Relaxed structures: CuGaO2

One point defect at a time was put into CuGaO2: Cu vacancy; Ga vacancy. The perfect cell has 28 atoms. Its lattice was held, and the atoms relaxed.

CuGaO2 (R-3m), relaxed in PBEsol+D3(BJ)-ATM (our DFT code):
{"group": "R-3m", "cell": {"a": 2.95, "c": 17.073}, "sites": [["Cu", "3a", 0, 0, 0], ["Ga", "3b", 0, 0, 0.5], ["O", "6c", 0, 0, 0.1074]]}

A neutral Cu vacancy in CuGaO2 (R-3m), 28-atom cell, relaxed in r2SCAN (our DFT code):
{"group": "R-3", "cell": {"a": 7.847, "c": 17.149}, "sites": [["Cu", "18f", 0.0407, 0.808, 0.6661], ["Ga", "3b", 0, 0, 0.5], ["Ga", "18f", 0.0481, 0.8148, 0.1638], ["O", "6c", 0, 0, 0.1099], ["O", "18f", 0.0426, 0.8063, 0.5589], ["O", "18f", 0.0481, 0.8068, 0.7729]]}

A neutral Cu vacancy in CuGaO2 (R-3m), 28-atom cell, relaxed in PBEsol (VASP):
{"group": "R-3", "cell": {"a": 7.868, "c": 17.143}, "sites": [["Cu", "18f", 0.0379, 0.8088, 0.6662], ["Ga", "3b", 0, 0, 0.5], ["Ga", "18f", 0.0482, 0.8151, 0.1634], ["O", "6c", 0, 0, 0.1089], ["O", "18f", 0.0418, 0.8059, 0.5592], ["O", "18f", 0.0478, 0.807, 0.7728]]}

A neutral Cu vacancy in CuGaO2 (R-3m), 28-atom cell, relaxed in PBEsol+D3(BJ)-ATM (our DFT code):
{"group": "R-3", "cell": {"a": 7.804, "c": 17.073}, "sites": [["Cu", "18f", 0.0379, 0.2288, 0.6663], ["Ga", "3b", 0, 0, 0.5], ["Ga", "18f", 0.0482, 0.233, 0.163], ["O", "6c", 0, 0, 0.1076], ["O", "18f", 0.0417, 0.236, 0.5594], ["O", "18f", 0.0478, 0.2401, 0.7728]]}

A neutral Cu vacancy in CuGaO2 (R-3m), 28-atom cell, relaxed in r2SCAN+D3(BJ)-ATM (our DFT code):
{"group": "R-3", "cell": {"a": 7.824, "c": 17.13}, "sites": [["Cu", "18f", 0.0407, 0.2327, 0.6662], ["Ga", "3b", 0, 0, 0.5], ["Ga", "18f", 0.0481, 0.2333, 0.1636], ["O", "6c", 0, 0, 0.1093], ["O", "18f", 0.0426, 0.2363, 0.559], ["O", "18f", 0.0481, 0.241, 0.7729]]}

A neutral Ga vacancy in CuGaO2 (R-3m), 28-atom cell, spin-polarized, relaxed in r2SCAN (our DFT code):
{"group": "R-3", "cell": {"a": 7.847, "c": 17.149}, "sites": [["Cu", "3a", 0, 0, 0], ["Cu", "18f", 0.0528, 0.7944, 0.6674], ["Ga", "18f", 0.0539, 0.8065, 0.1668], ["O", "6c", 0, 0, 0.1079], ["O", "18f", 0.0451, 0.8082, 0.7734], ["O", "18f", 0.0527, 0.7894, 0.564]]}

A neutral Ga vacancy in CuGaO2 (R-3m), 28-atom cell, spin-polarized, relaxed in PBEsol (VASP):
{"group": "R-3", "cell": {"a": 7.868, "c": 17.143}, "sites": [["Cu", "3a", 0, 0, 0], ["Cu", "18f", 0.0525, 0.7948, 0.6673], ["Ga", "18f", 0.0535, 0.8068, 0.1668], ["O", "6c", 0, 0, 0.108], ["O", "18f", 0.0456, 0.8085, 0.7731], ["O", "18f", 0.0524, 0.79, 0.5637]]}

A neutral Ga vacancy in CuGaO2 (R-3m), 28-atom cell, spin-polarized, relaxed in PBEsol+D3(BJ)-ATM (our DFT code):
{"group": "R-3", "cell": {"a": 7.804, "c": 17.073}, "sites": [["Cu", "3b", 0, 0, 0.5], ["Cu", "18f", 0.0517, 0.2556, 0.1673], ["Ga", "18f", 0.0538, 0.2471, 0.6667], ["O", "6c", 0, 0, 0.3923], ["O", "18f", 0.0459, 0.2369, 0.273], ["O", "18f", 0.0517, 0.2596, 0.0638]]}

A neutral Ga vacancy in CuGaO2 (R-3m), 28-atom cell, spin-polarized, relaxed in r2SCAN+D3(BJ)-ATM (our DFT code):
{"group": "R-3", "cell": {"a": 7.824, "c": 17.13}, "sites": [["Cu", "3b", 0, 0, 0.5], ["Cu", "18f", 0.0525, 0.2576, 0.1674], ["Ga", "18f", 0.054, 0.2475, 0.6667], ["O", "6c", 0, 0, 0.3922], ["O", "18f", 0.0452, 0.2368, 0.2734], ["O", "18f", 0.0524, 0.2623, 0.064]]}
